Relaxed structures: CuInSe2

Films of CuInSe2 with (110) faces were cut to different thicknesses. Each has the bulk's composition, and bare surfaces. The in-plane lattice was held at the bulk's, and all atoms relaxed.

CuInSe2 (I-42d), relaxed in PBE (GPAW):
{"group": "I-42d", "cell": {"a": 5.869, "c": 11.808}, "sites": [["Cu", "4a", 0, 0, 0], ["In", "4b", 0, 0, 0.5], ["Se", "8d", 0.22, 0.25, 0.125]]}

The (110) surface of CuInSe2 (I-42d), 4.2 Å film, relaxed in PBE (GPAW):
8
Lattice="7.2169 0 0 -2.4437 6.7906 0 0 0 15.324" pbc="T T F"
Se 0.777 4.179 6.3
Se 5.992 1.118 6.63
In 1.525 6.425 7.272
Cu -1.162 3.557 7.481
Cu 2.446 3.556 7.843
In -2.084 6.425 8.052
Se 2.383 1.118 8.694
Se 4.385 4.179 9.024

The (110) surface of CuInSe2 (I-42d), 6.2 Å film, relaxed in PBE (GPAW):
12
Lattice="7.2169 0 0 -2.4437 6.7906 0 0 0 17.3991" pbc="T T F"
Se 1.095 4.117 6.406
Se 6.046 0.954 6.517
Cu -0.949 3.268 7.238
In 1.41 6.515 7.224
Se 4.48 4.18 8.579
In 7.213 0.002 8.7
Cu 1.709 3.871 8.7
Se 2.358 1.16 8.821
In -0.879 3.258 10.175
Cu 1.377 6.577 10.162
Se 5.923 0.778 10.882
Se 1.27 4.366 10.993

The (110) surface of CuInSe2 (I-42d), 8.3 Å film, relaxed in PBE (GPAW):
16
Lattice="7.2169 0 0 -2.4437 6.7906 0 0 0 19.4742" pbc="T T F"
Se 1.086 4.095 6.37
Se 6.017 0.951 6.518
Cu -0.935 3.236 7.192
In 1.388 6.469 7.2
Cu 2.168 3.63 8.478
Se 4.612 4.21 8.595
In 7.188 0.069 8.701
Se 2.398 1.106 8.874
Se 1.177 4.502 10.6
In 5.966 3.465 10.773
Se 5.834 0.815 10.879
Cu 3.39 0.234 10.996
In 2.61 3.074 12.274
Cu -2.157 6.632 12.282
Se 4.796 4.346 12.956
Se 2.308 0.699 13.104
